Relaxed structures: NiSi

One point defect at a time was put into NiSi: Ni vacancy; C interstitial. The perfect cell has 32 atoms. Its lattice was held, and the atoms relaxed.

A neutral C interstitial in NiSi (P213), 32-atom cell, relaxed in PBEsol (VASP):
33
Lattice="4.4698 4.4698 4.4698 -4.4698 4.4698 -4.4698 -4.4698 4.4698 4.4698" pbc="T T T"
Ni -2.82 3.786 -1.67
Si -3.745 5.964 -1.541
Ni -1.486 1.563 -0.634
Si -5.293 8.263 -0.626
Ni -1.559 5.857 -0.539
Si -2.725 2.999 0.586
Ni -3.765 5.145 0.645
Si -7.38 7.406 0.61
Si -2.859 7.331 0.715
Ni -3.689 9.49 0.684
Ni -0.608 7.363 1.501
Si -1.497 9.553 1.525
Ni -0.641 2.833 1.58
Si -1.486 5.12 1.617
Ni -5.067 7.452 1.604
Si -5.947 9.658 1.558
Ni -2.923 3.765 2.874
Si -3.791 5.974 2.888
Si -3.791 10.425 2.913
Si 0.693 6.022 2.97
Ni -2.834 8.215 2.981
Ni 1.217 3.741 3.085
Si -0.58 8.234 3.681
Ni -1.555 10.449 3.744
Ni -1.634 6.038 3.779
Si -5.071 8.209 3.82
Ni -3.775 5.126 5.11
Ni -3.81 9.662 5.117
Si -2.887 7.404 5.241
Ni -0.281 7.122 5.687
Si -1.6 9.918 5.984
C -1.649 8.182 6.445
Si -0.756 8.122 8.091
